Relaxed structures: PbSi7C8

Hydrostatic pressure was applied to PbSi7C8. The atoms and the lattice relaxed at each pressure.

PbSi7C8 (P3m1), at 4 GPa, relaxed in LDA (VASP):
{"group": "P3m1", "cell": {"a": 3.118, "c": 20.594}, "sites": [["C", "1a", 0, 0, 0.1111], ["C", "1a", 0, 0, 0.5912], ["C", "1b", "1/3", "2/3", 0.3506], ["C", "1b", "1/3", "2/3", 0.7115], ["C", "1b", "1/3", "2/3", 0.9498], ["C", "1c", "2/3", "1/3", 0.2296], ["C", "1c", "2/3", "1/3", 0.4708], ["C", "1c", "2/3", "1/3", 0.8325], ["Pb", "1a", 0, 0, 0.0018], ["Si", "1a", 0, 0, 0.5005], ["Si", "1b", "1/3", "2/3", 0.2595], ["Si", "1b", "1/3", "2/3", 0.6208], ["Si", "1b", "1/3", "2/3", 0.8619], ["Si", "1c", "2/3", "1/3", 0.1387], ["Si", "1c", "2/3", "1/3", 0.3801], ["Si", "1c", "2/3", "1/3", 0.7415]]}

PbSi7C8 (P3m1), at 8 GPa, relaxed in LDA (VASP):
{"group": "P3m1", "cell": {"a": 3.1, "c": 20.48}, "sites": [["C", "1a", 0, 0, 0.1111], ["C", "1a", 0, 0, 0.5912], ["C", "1b", "1/3", "2/3", 0.3506], ["C", "1b", "1/3", "2/3", 0.7115], ["C", "1b", "1/3", "2/3", 0.9497], ["C", "1c", "2/3", "1/3", 0.2297], ["C", "1c", "2/3", "1/3", 0.4708], ["C", "1c", "2/3", "1/3", 0.8324], ["Pb", "1a", 0, 0, 0.0021], ["Si", "1a", 0, 0, 0.5005], ["Si", "1b", "1/3", "2/3", 0.2596], ["Si", "1b", "1/3", "2/3", 0.6208], ["Si", "1b", "1/3", "2/3", 0.8618], ["Si", "1c", "2/3", "1/3", 0.1388], ["Si", "1c", "2/3", "1/3", 0.3801], ["Si", "1c", "2/3", "1/3", 0.7414]]}

PbSi7C8 (P3m1), at 12 GPa, relaxed in LDA (VASP):
{"group": "P3m1", "cell": {"a": 3.083, "c": 20.374}, "sites": [["C", "1a", 0, 0, 0.1111], ["C", "1a", 0, 0, 0.5912], ["C", "1b", "1/3", "2/3", 0.3506], ["C", "1b", "1/3", "2/3", 0.7115], ["C", "1b", "1/3", "2/3", 0.9496], ["C", "1c", "2/3", "1/3", 0.2298], ["C", "1c", "2/3", "1/3", 0.4708], ["C", "1c", "2/3", "1/3", 0.8323], ["Pb", "1a", 0, 0, 0.0024], ["Si", "1a", 0, 0, 0.5004], ["Si", "1b", "1/3", "2/3", 0.2596], ["Si", "1b", "1/3", "2/3", 0.6207], ["Si", "1b", "1/3", "2/3", 0.8616], ["Si", "1c", "2/3", "1/3", 0.1389], ["Si", "1c", "2/3", "1/3", 0.3801], ["Si", "1c", "2/3", "1/3", 0.7413]]}

PbSi7C8 (P3m1), at 16 GPa, relaxed in LDA (VASP):
{"group": "P3m1", "cell": {"a": 3.066, "c": 20.276}, "sites": [["C", "1a", 0, 0, 0.1112], ["C", "1a", 0, 0, 0.5912], ["C", "1b", "1/3", "2/3", 0.3507], ["C", "1b", "1/3", "2/3", 0.7114], ["C", "1b", "1/3", "2/3", 0.9495], ["C", "1c", "2/3", "1/3", 0.2298], ["C", "1c", "2/3", "1/3", 0.4709], ["C", "1c", "2/3", "1/3", 0.8323], ["Pb", "1a", 0, 0, 0.0027], ["Si", "1a", 0, 0, 0.5004], ["Si", "1b", "1/3", "2/3", 0.2596], ["Si", "1b", "1/3", "2/3", 0.6206], ["Si", "1b", "1/3", "2/3", 0.8614], ["Si", "1c", "2/3", "1/3", 0.139], ["Si", "1c", "2/3", "1/3", 0.3801], ["Si", "1c", "2/3", "1/3", 0.7412]]}
